Hexagonal MnNiSn from first principles

MnNiSn was derived from MnCoGe (P63/mmc) by replacing Co by Ni, then replacing Ge by Sn.

We optimised the atoms and lattice with plane-wave PBEsol in VASP, keeping the symmetry. We then ran the hybrid HSE06 (our DFT code) on the result. For comparison we relaxed it with the machine-learned potential MACE-MPA-0.

Computing times, on virtual CPUs of a shared AMD EPYC server
Method | k-points | One run
PBEsol (VASP) | 12×12×8 | not given
r2SCAN (our DFT code) | 12×12×8 | 57 s on 1 CPU
r2SCAN-L (VASP) | 12×12×8 | not given
HSE06 (our DFT code) | 10×10×7 | 36 s on 16 CPUs
HISS (our DFT code) | 10×10×7 | 37 s on 16 CPUs
MACE-MPA-0 | n/a | under 1 s on 1 CPU
PBEsol+DMFT (w2dynamics) | 16×16×10 | not given
One run is the wall time to compute the 6-atom cell from scratch, at fixed geometry with those k-points, plus any analysis of its bands, orbitals and charges, which differs between methods. DMFT's k-points and times are for primitive cells, which can have fewer atoms, and one run covers its bands and all the iterations of its loop.

The formation energy's elemental references include antiferromagnetic fcc Mn. The anisotropy is the energy with the spins across an axis, as a mean over such directions, less that with them along it. Here that axis is the crystal's main axis of symmetry. It is the spin-orbit part alone, with no dipolar or shape energy, for a perfectly ordered crystal at 0 K, from the magnetic force theorem on a finer k-mesh than the one listed (in the first method, 17×17×12). In tests on 17 metals, PBEsol gave the measured sign for 16, but came within a factor of two for only 10. HSE06 tends to make a metal's bands too wide and its moments too large, so a GGA is often nearer to measurement. Bulk MnNiSn was computed with parallel spins. At its relaxed geometry under PBEsol, the lower of two antiparallel starts ends about 30 meV per magnetic atom higher, and no other order was tried.

Hexagonal, P63/mmc (No. 194), with a = 4.312 Å, c = 5.356 Å
Mn 2a (0, 0, 0)
Ni 2c (1/3, 2/3, 1/4)
Sn 2d (2/3, 1/3, 1/4)

Method | Formation energy (eV/atom) | Spin moment per atom (μB) | Volume per atom (Å³) | Magnetocrystalline anisotropy (positive for an easy axis), in meV/atom
PBEsol | −0.105 | 1.10 | 14.37 | 0.039
HSE06 | n/a | 1.37 | n/a | n/a
MACE-MPA-0 | −0.111 | n/a | 15.39 | n/a

It has no band gap in PBEsol, and the states at the Fermi level are mainly Mn d and Ni d. It has none in HSE06 or HISS either. Dynamical mean-field theory (PBEsol+DMFT in w2dynamics; U = 6 eV and J = 0.76 eV on Mn d; U = 8.5 eV and J = 0.93 eV on Ni d) describes the paramagnet at 600 K. Such results depend on U and J. The paramagnet is a bad metal, in which d electrons of Mn scatter too strongly to form quasiparticles, so it has no mass enhancement. It has unscreened d moments of up to 3.2 μB.

At 0 K, PBEsol finds no imaginary vibration at the zone centre.